Crystal record: Gd3Hg6Ge5 (Pmmn)

The starting structure is that of Pr3Au6Sn5 (Pmmn), with Pr replaced by Gd, Sn replaced by Ge, and Au replaced by Hg.

VASP relaxed the atoms and the lattice in PBE+U, with PBE PAW potentials (Ge_d, Gd, Hg), a 520 eV cutoff, Gaussian smearing of 0.1 eV, U = 6 eV on Gd f and 7×2×2 k-points along the computed cell's own vectors. The spins are collinear and spin–orbit coupling is left out, so no moment has an orbital part. An atom's moment is the part within a sphere round it, so the atoms' moments needn't add up to the cell's. In a test, a search of spin orders like the one below ended with antiparallel spins for three in four known antiferromagnets, and with parallel ones for seven in eight ferromagnets.

Computing times, on virtual CPUs of a shared Intel Xeon server
Method | k-points | Work | Runs | Total CPU time
PBE+U (VASP) | 7×2×2 | 1 cell of 28 atoms, relaxed | 8 | 69 h
A total includes any relaxation, mostly from another method's geometry, and further runs for band edges, spin states, other properties or references, whose cells and meshes can differ.

The atoms moved far, or the cell changed much in shape, as it relaxed. So its bonds may not be those of the starting structure. The PBE+U formation energy is against the pure elements, each relaxed by the same method, and has no fitted corrections. In a test on known compounds, such values lay typically 0.05 eV per atom from measured enthalpies, and over 0.18 in one case of ten. It doesn't show whether the crystal is stable against other compounds.

Property | Method and value
Net spin moment of the 28-atom cell | PBE+U gives 14.57 μB
Formation energy | PBE+U gives −0.209 eV/atom
Volume | PBE+U gives 23.51 Å³ per atom

In PBE+U the state given has antiparallel spins that don't cancel, and no gap or one of under 0.1 eV. Its spins started with sizes of 7 μB on Gd. The crystal was first relaxed from a start with parallel spins, and two other patterns of signs were then tried at that geometry. The lower lay 4 meV per atom of Gd below the first state, so it was relaxed in its turn and is the one given. The first had parallel spins, with a net moment of 43.11 μB for this cell. So small a difference leaves the true order open. The relaxation kept the symmetry of the atoms and their starting spins. Any distortions of under 0.02 Å were then averaged out.

The crystal is orthorhombic (Pmmn). Its 28-atom cell in POSCAR format:
Gd3Hg6Ge5
1.0
4.082 0 0
0 13.2654 0
0 0 12.1577
Ge Gd Hg
10 6 12
Direct
0 0.8393 0.6433
0 0.1607 0.6433
0.5 0.6607 0.3567
0.5 0.3393 0.3567
0 0.3149 0.9733
0 0.6851 0.9733
0.5 0.1851 0.0267
0.5 0.8149 0.0267
0 0.5 0.7534
0.5 0 0.2466
0 0.8106 0.237
0 0.1894 0.237
0.5 0.6894 0.763
0.5 0.3106 0.763
0 0.5 0.3192
0.5 0 0.6808
0 0.8848 0.8644
0 0.1152 0.8644
0.5 0.6152 0.1356
0.5 0.3848 0.1356
0 0 0.4193
0.5 0.5 0.5807
0 0.3421 0.5319
0 0.6579 0.5319
0.5 0.1579 0.4681
0.5 0.8421 0.4681
0 0 0.0727
0.5 0.5 0.9273

Spin moments in μB, in the same order of atoms:
PBE+U: 0.01 0.01 0.01 0.01 −0.01 −0.01 −0.01 −0.01 −0.02 −0.02 6.94 6.94 6.94 6.94 −6.94 −6.94 0.00 0.00 0.00 0.00 0.00 0.00 0.00 0.00 0.00 0.00 0.00 0.00